Relaxed structures: Sn2TiS2Se4

In Sn2TiS2Se4, every Ti atom was replaced by Zr or Mo. Each began in the structure of Sn2TiS2Se4, and the atoms and the lattice relaxed within its symmetry.

Sn2ZrS2Se4 (P-3m1), relaxed in r2SCAN+rVV10:
{"group": "P-3m1", "cell": {"a": 3.772, "c": 18.424}, "sites": [["S", "2d", "1/3", "2/3", 0.0759], ["Se", "2d", "1/3", "2/3", 0.4153], ["Se", "2d", "1/3", "2/3", 0.7577], ["Sn", "2c", 0, 0, 0.3287], ["Zr", "1a", 0, 0, 0]]}

Sn2ZrS2Se4 (P-3m1), relaxed in rVV10:
{"group": "P-3m1", "cell": {"a": 3.843, "c": 18.179}, "sites": [["S", "2d", "1/3", "2/3", 0.0767], ["Se", "2d", "1/3", "2/3", 0.4198], ["Se", "2d", "1/3", "2/3", 0.7602], ["Sn", "2c", 0, 0, 0.3297], ["Zr", "1a", 0, 0, 0]]}

Sn2MoS2Se4 (P-3m1), spin-polarized, unstable to distortion according to a learned potential, relaxed in r2SCAN+rVV10 (doubtful: two programs disagree under rVV10):
{"group": "P-3m1", "cell": {"a": 3.733, "c": 17.869}, "sites": [["Mo", "1a", 0, 0, 0], ["S", "2d", "1/3", "2/3", 0.0705], ["Se", "2d", "1/3", "2/3", 0.4122], ["Se", "2d", "1/3", "2/3", 0.7675], ["Sn", "2c", 0, 0, 0.3223]]}

Sn2MoS2Se4 (P-3m1), spin-polarized, unstable to distortion according to a learned potential, relaxed in rVV10 (doubtful: two programs disagree under rVV10):
{"group": "P-3m1", "cell": {"a": 3.808, "c": 17.67}, "sites": [["Mo", "1a", 0, 0, 0], ["S", "2d", "1/3", "2/3", 0.0711], ["Se", "2d", "1/3", "2/3", 0.4165], ["Se", "2d", "1/3", "2/3", 0.77], ["Sn", "2c", 0, 0, 0.323]]}

Sn2ZrS2Se4 (P-3m1), held on the lattice of Sn2TiS2Se4, relaxed in r2SCAN+rVV10:
{"group": "P-3m1", "cell": {"a": 3.704, "c": 18.217}, "sites": [["S", "2d", "1/3", "2/3", 0.0783], ["Se", "2d", "1/3", "2/3", 0.4171], ["Se", "2d", "1/3", "2/3", 0.7597], ["Sn", "2c", 0, 0, 0.3286], ["Zr", "1a", 0, 0, 0]]}

Sn2ZrS2Se4 (P-3m1), held on the lattice of Sn2TiS2Se4, relaxed in rVV10:
{"group": "P-3m1", "cell": {"a": 3.776, "c": 17.976}, "sites": [["S", "2d", "1/3", "2/3", 0.0791], ["Se", "2d", "1/3", "2/3", 0.4211], ["Se", "2d", "1/3", "2/3", 0.7624], ["Sn", "2c", 0, 0, 0.3292], ["Zr", "1a", 0, 0, 0]]}
